Relaxed structures: SrNi2Zn3

In SrNi2Zn3, one Ni atom in 12 was replaced by Mn, Fe or Co. All runs used one cell of 36 atoms, in which the atoms and the lattice relaxed.

SrNi2Zn3 (P6/mmm), relaxed in vdW-DF3-opt2 (Quantum ESPRESSO):
{"group": "P6/mmm", "cell": {"a": 5.392, "c": 3.877}, "sites": [["Ni", "2c", "1/3", "2/3", 0], ["Sr", "1a", 0, 0, 0], ["Zn", "3g", 0, 0.5, 0.5]]}

SrNi2Zn3 (P6/mmm), relaxed in HSE12s (our DFT code):
{"group": "P6/mmm", "cell": {"a": 5.494, "c": 3.899}, "sites": [["Ni", "2c", "1/3", "2/3", 0], ["Sr", "1a", 0, 0, 0], ["Zn", "3g", 0, 0.5, 0.5]]}

Mn substituting for Ni in SrNi2Zn3 (P6/mmm), 1 in 12, spin-polarized, relaxed in r2SCAN (our DFT code):
{"group": "R32", "cell": {"a": 9.411, "c": 23.336}, "sites": [["Mn", "3a", 0, 0, 0], ["Ni", "3b", 0, 0, 0.5], ["Ni", "6c", 0, 0, 0.1692], ["Ni", "6c", 0, 0, 0.3316], ["Ni", "9d", 0, 0.32, 0], ["Ni", "9e", 0, 0.3233, 0.5], ["Sr", "9d", 0, 0.66, 0], ["Sr", "9e", 0, 0.6662, 0.5], ["Zn", "18f", 0.0008, 0.1694, 0.0875], ["Zn", "18f", 0.0008, 0.1704, 0.7499], ["Zn", "18f", 0.002, 0.166, 0.5848]]}

Mn substituting for Ni in SrNi2Zn3 (P6/mmm), 1 in 12, spin-polarized, relaxed in PBEsol (our DFT code):
{"group": "R32", "cell": {"a": 9.305, "c": 23.256}, "sites": [["Mn", "3b", 0, 0, 0.5], ["Ni", "3a", 0, 0, 0], ["Ni", "6c", 0, 0, 0.1678], ["Ni", "6c", 0, 0, 0.3313], ["Ni", "9d", 0, 0.3266, 0], ["Ni", "9e", 0, 0.3232, 0.5], ["Sr", "9d", 0, 0.6659, 0], ["Sr", "9e", 0, 0.6624, 0.5], ["Zn", "18f", 0.0004, 0.1693, 0.2498], ["Zn", "18f", 0.0009, 0.168, 0.5861], ["Zn", "18f", 0.0014, 0.1665, 0.0843]]}

Mn substituting for Ni in SrNi2Zn3 (P6/mmm), 1 in 12, spin-polarized, relaxed in HSE06 (our DFT code):
{"group": "R32", "cell": {"a": 9.542, "c": 23.545}, "sites": [["Mn", "3a", 0, 0, 0], ["Ni", "3b", 0, 0, 0.5], ["Ni", "6c", 0, 0, 0.1704], ["Ni", "6c", 0, 0, 0.3312], ["Ni", "9d", 0, 0.3121, 0], ["Ni", "9e", 0, 0.3204, 0.5], ["Sr", "9d", 0, 0.657, 0], ["Sr", "9e", 0, 0.6676, 0.5], ["Zn", "18f", 0.0006, 0.1694, 0.0895], ["Zn", "18f", 0.0019, 0.1723, 0.7496], ["Zn", "18f", 0.0032, 0.1664, 0.5854]]}

Fe substituting for Ni in SrNi2Zn3 (P6/mmm), 1 in 12, spin-polarized, relaxed in r2SCAN (our DFT code):
{"group": "R32", "cell": {"a": 9.402, "c": 23.242}, "sites": [["Fe", "3b", 0, 0, 0.5], ["Ni", "3a", 0, 0, 0], ["Ni", "6c", 0, 0, 0.1673], ["Ni", "6c", 0, 0, 0.3321], ["Ni", "9d", 0, 0.3286, 0], ["Ni", "9e", 0, 0.324, 0.5], ["Sr", "9d", 0, 0.6662, 0], ["Sr", "9e", 0, 0.6624, 0.5], ["Zn", "18f", 0.0003, 0.1685, 0.2499], ["Zn", "18f", 0.0007, 0.1681, 0.5855], ["Zn", "18f", 0.001, 0.1667, 0.084]]}

Fe substituting for Ni in SrNi2Zn3 (P6/mmm), 1 in 12, spin-polarized, relaxed in PBEsol (our DFT code):
{"group": "R32", "cell": {"a": 9.298, "c": 23.187}, "sites": [["Fe", "3a", 0, 0, 0], ["Ni", "3b", 0, 0, 0.5], ["Ni", "6c", 0, 0, 0.1681], ["Ni", "6c", 0, 0, 0.3328], ["Ni", "9d", 0, 0.3261, 0], ["Ni", "9e", 0, 0.33, 0.5], ["Sr", "9d", 0, 0.6645, 0], ["Sr", "9e", 0, 0.666, 0.5], ["Zn", "18f", 0.0001, 0.1683, 0.7498], ["Zn", "18f", 0.0006, 0.1665, 0.0847], ["Zn", "18f", 0.0007, 0.1668, 0.5839]]}

Fe substituting for Ni in SrNi2Zn3 (P6/mmm), 1 in 12, spin-polarized, relaxed in HSE06 (our DFT code):
{"group": "R32", "cell": {"a": 9.525, "c": 23.442}, "sites": [["Fe", "3a", 0, 0, 0], ["Ni", "3b", 0, 0, 0.5], ["Ni", "6c", 0, 0, 0.1681], ["Ni", "6c", 0, 0, 0.3325], ["Ni", "9d", 0, 0.3219, 0], ["Ni", "9e", 0, 0.3269, 0.5], ["Sr", "9d", 0, 0.6605, 0], ["Sr", "9e", 0, 0.6664, 0.5], ["Zn", "18f", 0.0008, 0.1691, 0.7499], ["Zn", "18f", 0.0013, 0.1692, 0.0865], ["Zn", "18f", 0.0016, 0.1666, 0.5842]]}

Fe substituting for Ni in SrNi2Zn3 (P6/mmm), 1 in 12, spin-polarized, relaxed in HSE12s (our DFT code):
{"group": "R32", "cell": {"a": 9.551, "c": 23.497}, "sites": [["Fe", "3a", 0, 0, 0], ["Ni", "3b", 0, 0, 0.5], ["Ni", "6c", 0, 0, 0.1684], ["Ni", "6c", 0, 0, 0.3324], ["Ni", "9d", 0, 0.3219, 0], ["Ni", "9e", 0, 0.3261, 0.5], ["Sr", "9d", 0, 0.6599, 0], ["Sr", "9e", 0, 0.6665, 0.5], ["Zn", "18f", 0.001, 0.1693, 0.7499], ["Zn", "18f", 0.0016, 0.1698, 0.087], ["Zn", "18f", 0.0017, 0.1665, 0.5843]]}

Co substituting for Ni in SrNi2Zn3 (P6/mmm), 1 in 12, relaxed in r2SCAN (our DFT code):
{"group": "R32", "cell": {"a": 9.383, "c": 23.159}, "sites": [["Co", "3a", 0, 0, 0], ["Ni", "3b", 0, 0, 0.5], ["Ni", "6c", 0, 0, 0.1673], ["Ni", "6c", 0, 0, 0.3333], ["Ni", "9d", 0, 0.333, 0], ["Ni", "9e", 0, 0.3331, 0.5], ["Sr", "9d", 0, 0.6671, 0], ["Sr", "9e", 0, 0.6661, 0.5], ["Zn", "18f", 0.0001, 0.1669, 0.4166], ["Zn", "18f", 0.0002, 0.1658, 0.083], ["Zn", "18f", 0.0003, 0.1673, 0.2501]]}

Co substituting for Ni in SrNi2Zn3 (P6/mmm), 1 in 12, relaxed in PBEsol (our DFT code):
{"group": "R32", "cell": {"a": 9.289, "c": 23.141}, "sites": [["Co", "3a", 0, 0, 0], ["Ni", "3b", 0, 0, 0.5], ["Ni", "6c", 0, 0, 0.1671], ["Ni", "6c", 0, 0, 0.3333], ["Ni", "9d", 0, 0.3333, 0], ["Ni", "9e", 0, 0.3332, 0.5], ["Sr", "9d", 0, 0.6673, 0], ["Sr", "9e", 0, 0.6662, 0.5], ["Zn", "18f", 0.0001, 0.1668, 0.4166], ["Zn", "18f", 0.0002, 0.166, 0.0831], ["Zn", "18f", 0.0003, 0.1672, 0.2501]]}

Co substituting for Ni in SrNi2Zn3 (P6/mmm), 1 in 12, relaxed in HSE06 (our DFT code):
{"group": "R32", "cell": {"a": 9.497, "c": 23.3}, "sites": [["Co", "3b", 0, 0, 0.5], ["Ni", "3a", 0, 0, 0], ["Ni", "6c", 0, 0, 0.1665], ["Ni", "6c", 0, 0, 0.3327], ["Ni", "9d", 0, 0.3336, 0], ["Ni", "9e", 0, 0.335, 0.5], ["Sr", "9d", 0, 0.6657, 0], ["Sr", "9e", 0, 0.6682, 0.5], ["Zn", "18f", 0.0002, 0.1656, 0.5826], ["Zn", "18f", 0.0004, 0.167, 0.9168], ["Zn", "18f", 0.0006, 0.1672, 0.7501]]}

Co substituting for Ni in SrNi2Zn3 (P6/mmm), 1 in 12, relaxed in HSE12s (our DFT code):
{"group": "R32", "cell": {"a": 9.509, "c": 23.364}, "sites": [["Co", "3b", 0, 0, 0.5], ["Ni", "3a", 0, 0, 0], ["Ni", "6c", 0, 0, 0.1666], ["Ni", "6c", 0, 0, 0.3325], ["Ni", "9d", 0, 0.333, 0], ["Ni", "9e", 0, 0.3363, 0.5], ["Sr", "9d", 0, 0.6653, 0], ["Sr", "9e", 0, 0.6696, 0.5], ["Zn", "18f", 0.0005, 0.166, 0.5827], ["Zn", "18f", 0.0007, 0.1669, 0.9167], ["Zn", "18f", 0.001, 0.1674, 0.7501]]}
